Relaxed structures: NiAgCu2Al6

In NiAgCu2Al6, one Ni atom in 4 was replaced by Mn, Fe or Au. All runs used one cell of 40 atoms, in which the atoms and the lattice relaxed.

Mn substituting for Ni in NiAgCu2Al6 (P3m1), 1 in 4, relaxed in r2SCAN:
{"group": "P3m1", "cell": {"a": 8.311, "c": 10.044}, "sites": [["Ag", "1c", "2/3", "1/3", 0.0799], ["Ag", "3d", 0.1688, 0.3375, 0.0811], ["Al", "1a", 0, 0, 0.1767], ["Al", "1a", 0, 0, 0.6842], ["Al", "1b", "1/3", "2/3", 0.5022], ["Al", "1b", "1/3", "2/3", 0.9502], ["Al", "1c", "2/3", "1/3", 0.3334], ["Al", "1c", "2/3", "1/3", 0.8218], ["Al", "3d", 0.0017, 0.5008, 0.1832], ["Al", "3d", 0.0046, 0.5023, 0.6859], ["Al", "3d", 0.1601, 0.3201, 0.8226], ["Al", "3d", 0.1671, 0.3343, 0.3331], ["Al", "3d", 0.3295, 0.1648, 0.9594], ["Al", "3d", 0.3321, 0.1661, 0.5079], ["Cu", "1a", 0, 0, 0.4272], ["Cu", "1c", "2/3", "1/3", 0.5789], ["Cu", "3d", 0.168, 0.336, 0.5783], ["Cu", "3d", 0.5007, 0.0014, 0.4306], ["Mn", "1a", 0, 0, 0.9246], ["Ni", "3d", 0.5002, 0.0004, 0.9249]]}

Mn substituting for Ni in NiAgCu2Al6 (P3m1), 1 in 4, relaxed in PBEsol:
{"group": "P3m1", "cell": {"a": 8.298, "c": 10.021}, "sites": [["Ag", "1c", "2/3", "1/3", 0.0792], ["Ag", "3d", 0.1688, 0.3376, 0.0803], ["Al", "1a", 0, 0, 0.1771], ["Al", "1a", 0, 0, 0.6839], ["Al", "1b", "1/3", "2/3", 0.5013], ["Al", "1b", "1/3", "2/3", 0.95], ["Al", "1c", "2/3", "1/3", 0.3328], ["Al", "1c", "2/3", "1/3", 0.8211], ["Al", "3d", 0.0014, 0.5007, 0.1832], ["Al", "3d", 0.0051, 0.5025, 0.6863], ["Al", "3d", 0.1599, 0.3198, 0.8219], ["Al", "3d", 0.1669, 0.3339, 0.3324], ["Al", "3d", 0.3299, 0.1649, 0.9603], ["Al", "3d", 0.3321, 0.1661, 0.5087], ["Cu", "1a", 0, 0, 0.428], ["Cu", "1c", "2/3", "1/3", 0.578], ["Cu", "3d", 0.1682, 0.3365, 0.5775], ["Cu", "3d", 0.5008, 0.0016, 0.4315], ["Mn", "1a", 0, 0, 0.9248], ["Ni", "3d", 0.5003, 0.0005, 0.9258]]}

Mn substituting for Ni in NiAgCu2Al6 (P3m1), 1 in 4, relaxed in HSE06:
{"group": "P3m1", "cell": {"a": 8.343, "c": 10.058}, "sites": [["Ag", "1c", "2/3", "1/3", 0.0787], ["Ag", "3d", 0.1689, 0.3378, 0.0799], ["Al", "1a", 0, 0, 0.1741], ["Al", "1a", 0, 0, 0.6858], ["Al", "1b", "1/3", "2/3", 0.5008], ["Al", "1b", "1/3", "2/3", 0.9477], ["Al", "1c", "2/3", "1/3", 0.3323], ["Al", "1c", "2/3", "1/3", 0.8218], ["Al", "3d", 0.0019, 0.501, 0.1828], ["Al", "3d", 0.0054, 0.5027, 0.6884], ["Al", "3d", 0.159, 0.318, 0.8228], ["Al", "3d", 0.1673, 0.3347, 0.3318], ["Al", "3d", 0.3281, 0.164, 0.9592], ["Al", "3d", 0.3322, 0.1661, 0.5091], ["Cu", "1a", 0, 0, 0.4282], ["Cu", "1c", "2/3", "1/3", 0.578], ["Cu", "3d", 0.1681, 0.3362, 0.5773], ["Cu", "3d", 0.5009, 0.0017, 0.4321], ["Mn", "1a", 0, 0, 0.9241], ["Ni", "3d", 0.5002, 0.0005, 0.9261]]}

Fe substituting for Ni in NiAgCu2Al6 (P3m1), 1 in 4, relaxed in r2SCAN:
{"group": "P3m1", "cell": {"a": 8.304, "c": 10.023}, "sites": [["Ag", "1c", "2/3", "1/3", 0.0796], ["Ag", "3d", 0.1683, 0.3366, 0.0806], ["Al", "1a", 0, 0, 0.1772], ["Al", "1a", 0, 0, 0.6849], ["Al", "1b", "1/3", "2/3", 0.5033], ["Al", "1b", "1/3", "2/3", 0.9511], ["Al", "1c", "2/3", "1/3", 0.3331], ["Al", "1c", "2/3", "1/3", 0.8218], ["Al", "3d", 0.0007, 0.5003, 0.1834], ["Al", "3d", 0.0035, 0.5018, 0.6857], ["Al", "3d", 0.1613, 0.3226, 0.8225], ["Al", "3d", 0.1669, 0.3339, 0.3331], ["Al", "3d", 0.329, 0.1645, 0.9588], ["Al", "3d", 0.3322, 0.1661, 0.508], ["Cu", "1a", 0, 0, 0.4271], ["Cu", "1c", "2/3", "1/3", 0.5791], ["Cu", "3d", 0.1676, 0.3352, 0.579], ["Cu", "3d", 0.5006, 0.0012, 0.4304], ["Fe", "1a", 0, 0, 0.9245], ["Ni", "3d", 0.5002, 0.0005, 0.9247]]}

Fe substituting for Ni in NiAgCu2Al6 (P3m1), 1 in 4, relaxed in PBEsol:
{"group": "P3m1", "cell": {"a": 8.291, "c": 10.001}, "sites": [["Ag", "1c", "2/3", "1/3", 0.0789], ["Ag", "3d", 0.1684, 0.3369, 0.0798], ["Al", "1a", 0, 0, 0.1772], ["Al", "1a", 0, 0, 0.6847], ["Al", "1b", "1/3", "2/3", 0.5028], ["Al", "1b", "1/3", "2/3", 0.951], ["Al", "1c", "2/3", "1/3", 0.3325], ["Al", "1c", "2/3", "1/3", 0.8213], ["Al", "3d", 0.0005, 0.5003, 0.1833], ["Al", "3d", 0.0039, 0.5019, 0.6862], ["Al", "3d", 0.1611, 0.3221, 0.8219], ["Al", "3d", 0.1667, 0.3334, 0.3323], ["Al", "3d", 0.3292, 0.1646, 0.9598], ["Al", "3d", 0.3322, 0.1661, 0.5086], ["Cu", "1a", 0, 0, 0.4278], ["Cu", "1c", "2/3", "1/3", 0.5782], ["Cu", "3d", 0.1678, 0.3355, 0.578], ["Cu", "3d", 0.5007, 0.0013, 0.4314], ["Fe", "1a", 0, 0, 0.9246], ["Ni", "3d", 0.5003, 0.0006, 0.9255]]}

Fe substituting for Ni in NiAgCu2Al6 (P3m1), 1 in 4, relaxed in HSE06:
{"group": "P3m1", "cell": {"a": 8.336, "c": 10.034}, "sites": [["Ag", "1c", "2/3", "1/3", 0.0783], ["Ag", "3d", 0.1684, 0.3368, 0.0793], ["Al", "1a", 0, 0, 0.1751], ["Al", "1a", 0, 0, 0.6869], ["Al", "1b", "1/3", "2/3", 0.5022], ["Al", "1b", "1/3", "2/3", 0.9485], ["Al", "1c", "2/3", "1/3", 0.3319], ["Al", "1c", "2/3", "1/3", 0.8218], ["Al", "3d", 0.0008, 0.5004, 0.1831], ["Al", "3d", 0.0043, 0.5021, 0.6882], ["Al", "3d", 0.1605, 0.3209, 0.8226], ["Al", "3d", 0.167, 0.334, 0.3318], ["Al", "3d", 0.3277, 0.1638, 0.9582], ["Al", "3d", 0.3322, 0.1661, 0.5092], ["Cu", "1a", 0, 0, 0.428], ["Cu", "1c", "2/3", "1/3", 0.5781], ["Cu", "3d", 0.1677, 0.3354, 0.578], ["Cu", "3d", 0.5007, 0.0015, 0.4321], ["Fe", "1a", 0, 0, 0.9247], ["Ni", "3d", 0.5003, 0.0006, 0.9258]]}

Au substituting for Ni in NiAgCu2Al6 (P3m1), 1 in 4, relaxed in r2SCAN:
{"group": "P3m1", "cell": {"a": 8.343, "c": 10.128}, "sites": [["Ag", "1c", "2/3", "1/3", 0.0864], ["Ag", "3d", 0.1673, 0.3347, 0.0835], ["Al", "1a", 0, 0, 0.1888], ["Al", "1a", 0, 0, 0.6694], ["Al", "1b", "1/3", "2/3", 0.5069], ["Al", "1b", "1/3", "2/3", 0.9731], ["Al", "1c", "2/3", "1/3", 0.3355], ["Al", "1c", "2/3", "1/3", 0.822], ["Al", "3d", 0.0002, 0.5001, 0.1823], ["Al", "3d", 0.1673, 0.3345, 0.3345], ["Al", "3d", 0.1761, 0.3522, 0.8206], ["Al", "3d", 0.3334, 0.1667, 0.5048], ["Al", "3d", 0.3463, 0.1731, 0.9649], ["Al", "3d", 0.5019, 0.0039, 0.681], ["Au", "1a", 0, 0, 0.9143], ["Cu", "1a", 0, 0, 0.426], ["Cu", "1c", "2/3", "1/3", 0.5804], ["Cu", "3d", 0.0004, 0.5002, 0.4274], ["Cu", "3d", 0.1672, 0.3344, 0.5803], ["Ni", "3d", 0.0012, 0.5006, 0.9198]]}

Au substituting for Ni in NiAgCu2Al6 (P3m1), 1 in 4, relaxed in PBEsol:
{"group": "P3m1", "cell": {"a": 8.332, "c": 10.1}, "sites": [["Ag", "1c", "2/3", "1/3", 0.0856], ["Ag", "3d", 0.1673, 0.3346, 0.0825], ["Al", "1a", 0, 0, 0.1886], ["Al", "1a", 0, 0, 0.67], ["Al", "1b", "1/3", "2/3", 0.5078], ["Al", "1b", "1/3", "2/3", 0.974], ["Al", "1c", "2/3", "1/3", 0.335], ["Al", "1c", "2/3", "1/3", 0.8216], ["Al", "3d", 0.0002, 0.5001, 0.1823], ["Al", "3d", 0.1675, 0.3349, 0.3338], ["Al", "3d", 0.1762, 0.3524, 0.82], ["Al", "3d", 0.3335, 0.1667, 0.5045], ["Al", "3d", 0.3461, 0.1731, 0.9655], ["Al", "3d", 0.5022, 0.0043, 0.6814], ["Au", "1a", 0, 0, 0.9156], ["Cu", "1a", 0, 0, 0.4268], ["Cu", "1c", "2/3", "1/3", 0.5796], ["Cu", "3d", 0.0006, 0.5003, 0.4283], ["Cu", "3d", 0.1671, 0.3342, 0.5793], ["Ni", "3d", 0.0014, 0.5007, 0.9209]]}

Au substituting for Ni in NiAgCu2Al6 (P3m1), 1 in 4, relaxed in HSE06:
{"group": "P3m1", "cell": {"a": 8.383, "c": 10.136}, "sites": [["Ag", "1c", "2/3", "1/3", 0.0848], ["Ag", "3d", 0.1672, 0.3344, 0.0822], ["Al", "1a", 0, 0, 0.1898], ["Al", "1a", 0, 0, 0.6721], ["Al", "1b", "1/3", "2/3", 0.5075], ["Al", "1b", "1/3", "2/3", 0.9725], ["Al", "1c", "2/3", "1/3", 0.3338], ["Al", "1c", "2/3", "1/3", 0.8213], ["Al", "3d", 0, 0.5, 0.1819], ["Al", "3d", 0.1675, 0.3349, 0.3332], ["Al", "3d", 0.1761, 0.3522, 0.8207], ["Al", "3d", 0.3334, 0.1667, 0.5051], ["Al", "3d", 0.3469, 0.1735, 0.9625], ["Al", "3d", 0.502, 0.0039, 0.6832], ["Au", "1a", 0, 0, 0.9175], ["Cu", "1a", 0, 0, 0.4283], ["Cu", "1c", "2/3", "1/3", 0.5789], ["Cu", "3d", 0.0004, 0.5002, 0.429], ["Cu", "3d", 0.1671, 0.3343, 0.5792], ["Ni", "3d", 0.0013, 0.5006, 0.9207]]}
